Relaxed structures: InGa2AsSb2

In InGa2AsSb2, one Ga atom in 12 (site 2 of 4) was replaced by Si, Zn or Ge. All runs used one cell of 36 atoms, in which the atoms and the lattice relaxed.

InGa2AsSb2 (P3m1), relaxed in r2SCAN (VASP):
{"group": "P3m1", "cell": {"a": 4.315, "c": 21.435}, "sites": [["As", "1a", 0, 0, 0.9403], ["As", "1b", "1/3", "2/3", 0.7916], ["Ga", "1a", 0, 0, 0.5095], ["Ga", "1a", 0, 0, 0.8245], ["Ga", "1b", "1/3", "2/3", 0.3428], ["Ga", "1b", "1/3", "2/3", 0.6762], ["In", "1a", 0, 0, 0.1686], ["In", "1b", "1/3", "2/3", 0.9816], ["Sb", "1a", 0, 0, 0.3003], ["Sb", "1a", 0, 0, 0.6334], ["Sb", "1b", "1/3", "2/3", 0.1141], ["Sb", "1b", "1/3", "2/3", 0.4669]]}

InGa2AsSb2 (P3m1), relaxed in PBEsol (VASP):
{"group": "P3m1", "cell": {"a": 4.301, "c": 21.362}, "sites": [["As", "1a", 0, 0, 0.9405], ["As", "1b", "1/3", "2/3", 0.7919], ["Ga", "1a", 0, 0, 0.5097], ["Ga", "1a", 0, 0, 0.8242], ["Ga", "1b", "1/3", "2/3", 0.3429], ["Ga", "1b", "1/3", "2/3", 0.6762], ["In", "1a", 0, 0, 0.169], ["In", "1b", "1/3", "2/3", 0.9809], ["Sb", "1a", 0, 0, 0.3003], ["Sb", "1a", 0, 0, 0.6336], ["Sb", "1b", "1/3", "2/3", 0.1136], ["Sb", "1b", "1/3", "2/3", 0.467]]}

Si substituting for Ga (site 2 of 4) in InGa2AsSb2 (P3m1), 1 in 12, relaxed in r2SCAN (VASP):
{"group": "P31m", "cell": {"a": 7.51, "c": 21.333}, "sites": [["As", "1a", 0, 0, 0.7926], ["As", "2b", "1/3", "2/3", 0.7914], ["As", "3c", 0, 0.3347, 0.9411], ["Ga", "1a", 0, 0, 0.6767], ["Ga", "2b", "1/3", "2/3", 0.3443], ["Ga", "2b", "1/3", "2/3", 0.6753], ["Ga", "3c", 0, 0.334, 0.5087], ["Ga", "3c", 0, 0.3343, 0.8246], ["In", "1a", 0, 0, 0.9793], ["In", "2b", "1/3", "2/3", 0.9819], ["In", "3c", 0, 0.3301, 0.1673], ["Sb", "1a", 0, 0, 0.1127], ["Sb", "1a", 0, 0, 0.4656], ["Sb", "2b", "1/3", "2/3", 0.1157], ["Sb", "2b", "1/3", "2/3", 0.4679], ["Sb", "3c", 0, 0.3316, 0.301], ["Sb", "3c", 0, 0.3318, 0.6333], ["Si", "1a", 0, 0, 0.3416]]}

Si substituting for Ga (site 2 of 4) in InGa2AsSb2 (P3m1), 1 in 12, relaxed in PBEsol (VASP):
{"group": "P31m", "cell": {"a": 7.482, "c": 21.242}, "sites": [["As", "1a", 0, 0, 0.793], ["As", "2b", "1/3", "2/3", 0.7914], ["As", "3c", 0, 0.3352, 0.9412], ["Ga", "1a", 0, 0, 0.6769], ["Ga", "2b", "1/3", "2/3", 0.3443], ["Ga", "2b", "1/3", "2/3", 0.675], ["Ga", "3c", 0, 0.3338, 0.5087], ["Ga", "3c", 0, 0.3346, 0.8243], ["In", "1a", 0, 0, 0.979], ["In", "2b", "1/3", "2/3", 0.9823], ["In", "3c", 0, 0.3295, 0.1674], ["Sb", "1a", 0, 0, 0.1123], ["Sb", "1a", 0, 0, 0.4655], ["Sb", "2b", "1/3", "2/3", 0.1159], ["Sb", "2b", "1/3", "2/3", 0.4681], ["Sb", "3c", 0, 0.3316, 0.6333], ["Sb", "3c", 0, 0.3316, 0.3008], ["Si", "1a", 0, 0, 0.3414]]}

Zn substituting for Ga (site 2 of 4) in InGa2AsSb2 (P3m1), 1 in 12, relaxed in r2SCAN (VASP):
{"group": "P31m", "cell": {"a": 7.438, "c": 21.53}, "sites": [["As", "1a", 0, 0, 0.7914], ["As", "2b", "1/3", "2/3", 0.7918], ["As", "3c", 0, 0.3324, 0.94], ["Ga", "1a", 0, 0, 0.6766], ["Ga", "2b", "1/3", "2/3", 0.3408], ["Ga", "2b", "1/3", "2/3", 0.6771], ["Ga", "3c", 0, 0.3311, 0.5091], ["Ga", "3c", 0, 0.3329, 0.8249], ["In", "1a", 0, 0, 0.9831], ["In", "2b", "1/3", "2/3", 0.9814], ["In", "3c", 0, 0.336, 0.1708], ["Sb", "1a", 0, 0, 0.1148], ["Sb", "1a", 0, 0, 0.4651], ["Sb", "2b", "1/3", "2/3", 0.1129], ["Sb", "2b", "1/3", "2/3", 0.4656], ["Sb", "3c", 0, 0.3297, 0.3011], ["Sb", "3c", 0, 0.3341, 0.6327], ["Zn", "1a", 0, 0, 0.3432]]}

Zn substituting for Ga (site 2 of 4) in InGa2AsSb2 (P3m1), 1 in 12, relaxed in PBEsol (VASP):
{"group": "P31m", "cell": {"a": 7.405, "c": 21.456}, "sites": [["As", "1a", 0, 0, 0.7914], ["As", "2b", "1/3", "2/3", 0.7922], ["As", "3c", 0, 0.3322, 0.94], ["Ga", "1a", 0, 0, 0.6764], ["Ga", "2b", "1/3", "2/3", 0.3408], ["Ga", "2b", "1/3", "2/3", 0.6773], ["Ga", "3c", 0, 0.331, 0.509], ["Ga", "3c", 0, 0.3327, 0.8246], ["In", "1a", 0, 0, 0.9835], ["In", "2b", "1/3", "2/3", 0.9814], ["In", "3c", 0, 0.3362, 0.1711], ["Sb", "1a", 0, 0, 0.115], ["Sb", "1a", 0, 0, 0.4647], ["Sb", "2b", "1/3", "2/3", 0.1128], ["Sb", "2b", "1/3", "2/3", 0.4655], ["Sb", "3c", 0, 0.3289, 0.3012], ["Sb", "3c", 0, 0.3343, 0.6325], ["Zn", "1a", 0, 0, 0.3431]]}

Ge substituting for Ga (site 2 of 4) in InGa2AsSb2 (P3m1), 1 in 12, relaxed in r2SCAN (VASP):
{"group": "P31m", "cell": {"a": 7.511, "c": 21.391}, "sites": [["As", "1a", 0, 0, 0.7922], ["As", "2b", "1/3", "2/3", 0.7918], ["As", "3c", 0, 0.3336, 0.9408], ["Ga", "1a", 0, 0, 0.6766], ["Ga", "2b", "1/3", "2/3", 0.3442], ["Ga", "2b", "1/3", "2/3", 0.6761], ["Ga", "3c", 0, 0.3336, 0.8247], ["Ga", "3c", 0, 0.3343, 0.5097], ["Ge", "1a", 0, 0, 0.341], ["In", "1a", 0, 0, 0.9808], ["In", "2b", "1/3", "2/3", 0.9811], ["In", "3c", 0, 0.3332, 0.1667], ["Sb", "1a", 0, 0, 0.1141], ["Sb", "1a", 0, 0, 0.4679], ["Sb", "2b", "1/3", "2/3", 0.1141], ["Sb", "2b", "1/3", "2/3", 0.4679], ["Sb", "3c", 0, 0.3328, 0.6339], ["Sb", "3c", 0, 0.3399, 0.2996]]}

Ge substituting for Ga (site 2 of 4) in InGa2AsSb2 (P3m1), 1 in 12, relaxed in PBEsol (VASP):
{"group": "P31m", "cell": {"a": 7.482, "c": 21.291}, "sites": [["As", "1a", 0, 0, 0.7924], ["As", "2b", "1/3", "2/3", 0.7919], ["As", "3c", 0, 0.3338, 0.9409], ["Ga", "1a", 0, 0, 0.6765], ["Ga", "2b", "1/3", "2/3", 0.3443], ["Ga", "2b", "1/3", "2/3", 0.6758], ["Ga", "3c", 0, 0.3337, 0.8244], ["Ga", "3c", 0, 0.3343, 0.5095], ["Ge", "1a", 0, 0, 0.3409], ["In", "1a", 0, 0, 0.9807], ["In", "2b", "1/3", "2/3", 0.9813], ["In", "3c", 0, 0.3329, 0.1669], ["Sb", "1a", 0, 0, 0.1138], ["Sb", "1a", 0, 0, 0.4679], ["Sb", "2b", "1/3", "2/3", 0.1142], ["Sb", "2b", "1/3", "2/3", 0.4681], ["Sb", "3c", 0, 0.3327, 0.6339], ["Sb", "3c", 0, 0.34, 0.2996]]}
